Relaxed structures: La4Y2O9

Biaxial strain was applied to La4Y2O9 in the (001) plane. Positive strain is tensile. Indices refer to the conventional cell of the ordered crystal (C2/m). The atoms and the rest of the lattice relaxed, so that the only stress is the imposed one.

La4Y2O9 (C2/m), relaxed in LDA (CP2K):
{"group": "C2/m", "cell": {"a": 13.534, "b": 3.815, "c": 8.845, "beta": 102.34}, "sites": [["La", "4i", 0.0239, 0, 0.2925], ["La", "4i", 0.2061, 0.5, 0.6483], ["O", "2a", 0, 0, 0], ["O", "4i", 0.074, 0.5, 0.7806], ["O", "4i", 0.1123, 0, 0.5557], ["O", "4i", 0.1581, 0.5, 0.299], ["O", "4i", 0.2223, 0, 0.0883], ["Y", "4i", 0.1428, 0.5, 0.0274]]}

La4Y2O9 (C2/m), -0.8% biaxial strain in the (001) plane, relaxed in PBE (GPAW):
{"group": "C2/m", "cell": {"a": 13.79, "b": 3.834, "c": 9.125, "beta": 102.86}, "sites": [["La", "4i", 0.025, 0, 0.2939], ["La", "4i", 0.2061, 0.5, 0.6532], ["O", "2a", 0, 0, 0], ["O", "4i", 0.0736, 0.5, 0.7801], ["O", "4i", 0.113, 0, 0.5542], ["O", "4i", 0.1569, 0.5, 0.2932], ["O", "4i", 0.2233, 0, 0.0885], ["Y", "4i", 0.142, 0.5, 0.0257]]}

La4Y2O9 (C2/m), -0.8% biaxial strain in the (001) plane, relaxed in LDA (CP2K):
{"group": "C2/m", "cell": {"a": 13.424, "b": 3.784, "c": 8.923, "beta": 101.82}, "sites": [["La", "4i", 0.024, 0, 0.2942], ["La", "4i", 0.2084, 0.5, 0.651], ["O", "2a", 0, 0, 0], ["O", "4i", 0.0746, 0.5, 0.7808], ["O", "4i", 0.1133, 0, 0.5541], ["O", "4i", 0.1568, 0.5, 0.2958], ["O", "4i", 0.2224, 0, 0.0887], ["Y", "4i", 0.1413, 0.5, 0.026]]}

La4Y2O9 (C2/m), +0.8% biaxial strain in the (001) plane, relaxed in PBE (GPAW):
{"group": "C2/m", "cell": {"a": 14.013, "b": 3.896, "c": 8.952, "beta": 103.75}, "sites": [["La", "4i", 0.0243, 0, 0.2902], ["La", "4i", 0.2015, 0.5, 0.6468], ["O", "2a", 0, 0, 0], ["O", "4i", 0.0726, 0.5, 0.7802], ["O", "4i", 0.111, 0, 0.5569], ["O", "4i", 0.1592, 0.5, 0.3001], ["O", "4i", 0.2232, 0, 0.0882], ["Y", "4i", 0.1453, 0.5, 0.029]]}

La4Y2O9 (C2/m), +0.8% biaxial strain in the (001) plane, relaxed in LDA (CP2K):
{"group": "C2/m", "cell": {"a": 13.639, "b": 3.846, "c": 8.772, "beta": 102.8}, "sites": [["La", "4i", 0.0237, 0, 0.2909], ["La", "4i", 0.204, 0.5, 0.6456], ["O", "2a", 0, 0, 0], ["O", "4i", 0.0734, 0.5, 0.7804], ["O", "4i", 0.1114, 0, 0.557], ["O", "4i", 0.1591, 0.5, 0.3019], ["O", "4i", 0.2223, 0, 0.088], ["Y", "4i", 0.1443, 0.5, 0.0288]]}

La4Y2O9 (C2/m), +1.6% biaxial strain in the (001) plane, relaxed in PBE (GPAW):
{"group": "C2/m", "cell": {"a": 14.124, "b": 3.927, "c": 8.87, "beta": 104.13}, "sites": [["La", "4i", 0.0237, 0, 0.2885], ["La", "4i", 0.1994, 0.5, 0.6435], ["O", "2a", 0, 0, 0], ["O", "4i", 0.0722, 0.5, 0.7804], ["O", "4i", 0.1101, 0, 0.5583], ["O", "4i", 0.1602, 0.5, 0.3036], ["O", "4i", 0.2231, 0, 0.0881], ["Y", "4i", 0.147, 0.5, 0.0307]]}

La4Y2O9 (C2/m), +1.6% biaxial strain in the (001) plane, relaxed in LDA (CP2K):
{"group": "C2/m", "cell": {"a": 13.747, "b": 3.876, "c": 8.702, "beta": 103.24}, "sites": [["La", "4i", 0.0234, 0, 0.2895], ["La", "4i", 0.2017, 0.5, 0.643], ["O", "2a", 0, 0, 0], ["O", "4i", 0.0729, 0.5, 0.7803], ["O", "4i", 0.1108, 0, 0.5585], ["O", "4i", 0.1598, 0.5, 0.3049], ["O", "4i", 0.2222, 0, 0.0877], ["Y", "4i", 0.1458, 0.5, 0.0302]]}

La4Y2O9 (C2/m), +1.6% biaxial strain in the (001) plane, other dimensions held, relaxed in PBE (GPAW):
{"group": "C2/m", "cell": {"a": 14.124, "b": 3.927, "c": 9.046, "beta": 103.53}, "sites": [["La", "4i", 0.0245, 0, 0.2892], ["La", "4i", 0.2011, 0.5, 0.6492], ["O", "2a", 0, 0, 0], ["O", "4i", 0.0727, 0.5, 0.7805], ["O", "4i", 0.112, 0, 0.5561], ["O", "4i", 0.1581, 0.5, 0.2953], ["O", "4i", 0.2236, 0, 0.088], ["Y", "4i", 0.1459, 0.5, 0.0287]]}

La4Y2O9 (C2/m), +1.6% biaxial strain in the (001) plane, other dimensions held, relaxed in LDA (CP2K):
{"group": "C2/m", "cell": {"a": 13.748, "b": 3.876, "c": 8.853, "beta": 102.53}, "sites": [["La", "4i", 0.0235, 0, 0.2905], ["La", "4i", 0.2036, 0.5, 0.6475], ["O", "2a", 0, 0, 0], ["O", "4i", 0.0735, 0.5, 0.781], ["O", "4i", 0.1118, 0, 0.5567], ["O", "4i", 0.1588, 0.5, 0.299], ["O", "4i", 0.2226, 0, 0.0879], ["Y", "4i", 0.1449, 0.5, 0.0286]]}
